LiMgP (P4/nmm)

This crystal was derived from LiBeP (P4/nmm) by replacing Be by Mg.

Method
PBE: plane-wave DFT (VASP), gave the structure
G0W0@LDA: many-body GW (ABINIT), at the PBE geometry
PET-OMat-S: machine-learned potential, relaxed for itself
rSCAN: meta-GGA DFT (GPAW), at the PBE geometry

Computing times, on virtual CPUs of a shared server
Method | k-points | One run
PBE (VASP) | 11×11×7 | not given
rSCAN (GPAW) | 11×11×7 | 4.8 min on 4 CPUs
HSE06@PBE (GPAW) | 6×6×4 | 4.3 min on 2 CPUs
G0W0@LDA (ABINIT) | 5×5×3 | not given
PET-OMat-S | n/a | under 1 s on 1 CPU
One run is the wall time to compute the 6-atom cell from scratch, at fixed geometry with those k-points, plus any analysis of its bands, orbitals and charges, which differs between methods.

A machine-learned potential finds that this structure, once disturbed, distorts and gains at least 70 meV per atom. The G0W0@LDA gap is rough, as its k-mesh is coarse. The formation energy's elemental references include orthorhombic P. In PBE, the valence edge lies off the points of symmetry and was only roughly located, which at times puts the hole mass 10% or more off.

Structure
The crystal is tetragonal (P4/nmm). Its primitive cell in POSCAR format:
LiMgP
1.0
4.1963 0 0
0 4.1963 0
0 0 6.4453
Li Mg P
2 2 2
Direct
0.5 0 0.3809
0 0.5 0.6191
0.5 0.5 0
0 0 0
0.5 0 0.7657
0 0.5 0.2343

Properties
Band gap (eV): PBE gives 1.53, G0W0@LDA gives 2.48, rSCAN gives 1.93
Formation energy (eV/atom): PBE gives −0.646, PET-OMat-S gives −0.640
Volume per atom (Å³): PBE gives 18.92, PET-OMat-S gives 18.92
Harmonic-mean electron mass (m_e): PBE gives 0.433
Harmonic-mean hole mass (m_e): PBE gives 0.57
Highest TO phonon at Γ (cm⁻¹): PBE gives 382, PET-OMat-S gives 388

In PBE the gap is indirect; the valence edge is mainly P p; the conduction edge is mainly Mg p and Li p.

Experiment
A sample of this composition has been made, with a cell that fits F-43m (Beleanu et al., 2011).

Stability
At 0 K, PBE finds it unstable against strain.